Relaxed structures: NaAuC2N2

Hydrostatic pressure was applied to NaAuC2N2. The atoms and the lattice relaxed at each pressure.

NaAuC2N2 (R-3), relaxed in r2SCAN (VASP):
{"group": "R-3", "cell": {"a": 6.476, "c": 25.565}, "sites": [["Au", "9d", 0, 0.5, 0.5], ["C", "18f", 0.0001, 0.3928, 0.4275], ["N", "18f", 0.0006, 0.6692, 0.6154], ["Na", "3a", 0, 0, 0], ["Na", "6c", 0, 0, 0.3364]]}

NaAuC2N2 (R-3), relaxed in PBEsol (Quantum ESPRESSO):
{"group": "R-3", "cell": {"a": 6.416, "c": 25.744}, "sites": [["Au", "9d", 0, 0.5, 0.5], ["C", "18f", 0.0002, 0.3936, 0.4282], ["N", "18f", 0.0003, 0.6681, 0.6148], ["Na", "3a", 0, 0, 0], ["Na", "6c", 0, 0, 0.3366]]}

NaAuC2N2 (R-3), relaxed in r2SCAN+rVV10 (VASP):
{"group": "R-3", "cell": {"a": 6.367, "c": 25.594}, "sites": [["Au", "9d", 0, 0.5, 0.5], ["C", "18f", 0.0001, 0.3918, 0.4276], ["N", "18f", 0.0005, 0.6703, 0.6154], ["Na", "3a", 0, 0, 0], ["Na", "6c", 0, 0, 0.3362]]}

NaAuC2N2 (R-3), at 2.5 GPa, relaxed in r2SCAN (VASP):
{"group": "R-3", "cell": {"a": 6.197, "c": 25.517}, "sites": [["Au", "9d", 0, 0.5, 0.5], ["C", "18f", 0.0013, 0.6145, 0.5723], ["N", "18f", 0.0035, 0.6794, 0.6153], ["Na", "3a", 0, 0, 0], ["Na", "6c", 0, 0, 0.3326]]}

NaAuC2N2 (R-3), at 2.5 GPa, relaxed in PBEsol (Quantum ESPRESSO):
{"group": "R-3", "cell": {"a": 6.128, "c": 25.717}, "sites": [["Au", "9d", 0, 0.5, 0.5], ["C", "18f", 0.0013, 0.3872, 0.5715], ["N", "18f", 0.0033, 0.3244, 0.6145], ["Na", "3a", 0, 0, 0], ["Na", "6c", 0, 0, 0.3329]]}

NaAuC2N2 (R-3), at 2.5 GPa, relaxed in r2SCAN+rVV10 (VASP):
{"group": "R-3", "cell": {"a": 6.117, "c": 25.536}, "sites": [["Au", "9d", 0, 0.5, 0.5], ["C", "18f", 0.0016, 0.6163, 0.5722], ["N", "18f", 0.0042, 0.682, 0.6152], ["Na", "3a", 0, 0, 0], ["Na", "6c", 0, 0, 0.3319]]}

NaAuC2N2 (R-3), at 5 GPa, relaxed in r2SCAN (VASP):
{"group": "R-3", "cell": {"a": 6.024, "c": 25.419}, "sites": [["Au", "9d", 0, 0.5, 0.5], ["C", "18f", 0.0027, 0.6208, 0.5722], ["N", "18f", 0.0067, 0.6887, 0.6153], ["Na", "3a", 0, 0, 0], ["Na", "6c", 0, 0, 0.3298]]}

NaAuC2N2 (R-3), at 5 GPa, relaxed in PBEsol (Quantum ESPRESSO):
{"group": "R-3", "cell": {"a": 5.952, "c": 25.616}, "sites": [["Au", "9d", 0, 0.5, 0.5], ["C", "18f", 0.003, 0.6212, 0.5714], ["N", "18f", 0.0071, 0.6897, 0.6145], ["Na", "3a", 0, 0, 0], ["Na", "6c", 0, 0, 0.3296]]}

NaAuC2N2 (R-3), at 5 GPa, relaxed in r2SCAN+rVV10 (VASP):
{"group": "R-3", "cell": {"a": 5.964, "c": 25.434}, "sites": [["Au", "9d", 0, 0.5, 0.5], ["C", "18f", 0.0027, 0.3811, 0.5722], ["N", "18f", 0.007, 0.3172, 0.6153], ["Na", "3a", 0, 0, 0], ["Na", "6c", 0, 0, 0.3297]]}

NaAuC2N2 (R-3), at 7.5 GPa, relaxed in r2SCAN (VASP):
{"group": "R-3", "cell": {"a": 5.897, "c": 25.325}, "sites": [["Au", "9d", 0, 0.5, 0.5], ["C", "18f", 0.0037, 0.6255, 0.5721], ["N", "18f", 0.0095, 0.6958, 0.6153], ["Na", "3a", 0, 0, 0], ["Na", "6c", 0, 0, 0.3278]]}

NaAuC2N2 (R-3), at 7.5 GPa, relaxed in PBEsol (Quantum ESPRESSO):
{"group": "R-3", "cell": {"a": 5.826, "c": 25.479}, "sites": [["Au", "9d", 0, 0.5, 0.5], ["C", "18f", 0.0047, 0.3771, 0.5714], ["N", "18f", 0.011, 0.3115, 0.6145], ["Na", "3a", 0, 0, 0], ["Na", "6c", 0, 0, 0.3268]]}

NaAuC2N2 (R-3), at 7.5 GPa, relaxed in r2SCAN+rVV10 (VASP):
{"group": "R-3", "cell": {"a": 5.848, "c": 25.281}, "sites": [["Au", "9d", 0, 0.5, 0.5], ["C", "18f", 0.0046, 0.3763, 0.5721], ["N", "18f", 0.0115, 0.3112, 0.6153], ["Na", "3a", 0, 0, 0], ["Na", "6c", 0, 0, 0.3264]]}

NaAuC2N2 (R-3), at 10 GPa, relaxed in r2SCAN (VASP):
{"group": "R-3", "cell": {"a": 5.802, "c": 25.178}, "sites": [["Au", "9d", 0, 0.5, 0.5], ["C", "18f", 0.0052, 0.3746, 0.5722], ["N", "18f", 0.013, 0.3091, 0.6155], ["Na", "3a", 0, 0, 0], ["Na", "6c", 0, 0, 0.3253]]}

NaAuC2N2 (R-3), at 10 GPa, relaxed in PBEsol (Quantum ESPRESSO) (doubtful: the k-mesh, or the interpolation on it, may be too coarse):
{"group": "R-3", "cell": {"a": 5.702, "c": 25.444}, "sites": [["Au", "9d", 0, 0.5, 0.5], ["C", "18f", 0.0056, 0.6309, 0.5713], ["N", "18f", 0.0134, 0.7049, 0.6144], ["Na", "3a", 0, 0, 0], ["Na", "6c", 0, 0, 0.3254]]}

NaAuC2N2 (R-3), at 10 GPa, relaxed in r2SCAN+rVV10 (VASP):
{"group": "R-3", "cell": {"a": 5.762, "c": 25.154}, "sites": [["Au", "9d", 0, 0.5, 0.5], ["C", "18f", 0.0055, 0.6321, 0.5722], ["N", "18f", 0.0141, 0.7065, 0.6155], ["Na", "3a", 0, 0, 0], ["Na", "6c", 0, 0, 0.3247]]}
